Pt4S2Se5Te (Cm)

The starting structure is that of PtSe2 (P-3m1), with 1/4 of the Se replaced by S and 1/8 of the Se replaced by Te in one ordered arrangement.

Method
VASP relaxed the cell in PBE+D3(BJ), with PBE PAW potentials (S, Se, Te, Pt), a 450 eV cutoff, Gaussian smearing of 0.1 eV. A copy was also relaxed with r2SCAN+rVV10 (VASP).

Computing times, on virtual CPUs of a shared server
Method | k-points | One run
PBE+D3(BJ) (VASP) | 9×9×9 | 4.7 min on 8 CPUs
r2SCAN+rVV10 (VASP) | 9×9×9 | 13 min on 16 CPUs
One run is the wall time to compute the 12-atom cell from scratch, at fixed geometry with those k-points, plus any analysis of its bands, orbitals and charges, which differs between methods.

The density of states is a broadened average over interpolated bands, and can be 20% or more from the value at the Fermi level itself. The formation energy's elemental references include the S8 molecule.

Structure
data_Pt4S2Se5Te
_symmetry_space_group_name_H-M 'Cm'
_symmetry_Int_Tables_number 8
_cell_length_a 11.846
_cell_length_b 3.75
_cell_length_c 11.809
_cell_angle_alpha 90
_cell_angle_beta 113.31
_cell_angle_gamma 90
loop_
_atom_site_label
_atom_site_fract_x
_atom_site_fract_y
_atom_site_fract_z
S1 0.112 0 0.228
S2 0.3885 0 0.277
Se1 0.5965 0 0.7306
Se2 0.8407 0 0.4828
Se3 0.1382 0 0.5145
Se4 0.3594 0 0.9827
Se5 0.6598 0 0.0194
Te1 0.9069 0 0.7627
Pt1 0.0123 0 0.005
Pt2 0.2467 0 0.7479
Pt3 0.4889 0 0.4982
Pt4 0.7499 0 0.2512

Properties
Property | Method and value
Formation energy (eV/atom) | PBE+D3(BJ) gives −0.377
Density of states within 0.4 eV of E_F (states/eV per atom) | PBE+D3(BJ) gives 0.25, r2SCAN+rVV10 gives 0.15

The tight-binding model GFN1-xTB has no result, as its cell changes shape by over a third as it relaxes.